Crystal record: MoPt2Se2S3Te (P1)

MoPt2Se2S3Te was built from ZrPt2Se5Te (Cm; itself made from PtSe2 by substitution) by replacing Zr by Mo, then replacing 60% of the Se by S in an ordered pattern.

We optimised the atoms and lattice with plane-wave r2SCAN+rVV10 in VASP. We then ran the hybrid HSE06 (VASP) and LDA (GPAW) on the result. For comparison we relaxed it with rev-vdW-DF2 (VASP).

Computing times, on virtual CPUs of a shared Intel Xeon server
Method | k-points | One run
r2SCAN+rVV10 (VASP) | 5×5×4 | not given
rev-vdW-DF2 (VASP) | 5×5×4 | not given
LDA (GPAW) | 5×5×4 | 2.5 min on 4 CPUs
r2SCAN (VASP) | 5×5×4 | not given
MS-B86bl (VASP) | 5×5×4 | not given
CAM-B3LYP (VASP) | 3×3×2 | not given
HSE06 (VASP) | 3×3×2 | not given
One run is the wall time to compute the 9-atom cell from scratch, at fixed geometry with those k-points, plus any analysis of its bands, orbitals and charges, which differs between methods.

Spin-orbit coupling is left out of the properties listed below, though the crystal holds Pt and Te. The formation energy's elemental references include the S8 molecule.

The crystal is triclinic (P1). Its primitive cell in POSCAR format:
MoPt2Se2S3Te
1.0
-5.4476 -1.0221 2.8642
5.4431 -0.975 2.8725
0.029 6.2939 0.0105
Se S Mo Te Pt
2 3 1 1 2
Direct
0.9287 0.2778 0.7577
0.7511 0.4265 0.2283
0.4157 0.7341 0.2031
0.2849 0.9484 0.7837
0.0757 0.0724 0.2696
0.2586 0.2567 0.0104
0.575 0.5749 0.7428
0.6871 0.0125 0.0028
0.0232 0.6967 0.0016

Method | Band gap (eV) | Formation energy (eV/atom) | Volume per atom (Å³)
r2SCAN+rVV10 | 0.30 | −0.402 | 21.86
HSE06 | 0.70 | n/a | n/a
rev-vdW-DF2 | 0.10 | −0.358 | 21.62
LDA | 0.18 | n/a | n/a

In r2SCAN+rVV10 the gap is nearly direct. The tight-binding model GFN1-xTB has no result, as it relaxes the crystal to another structure.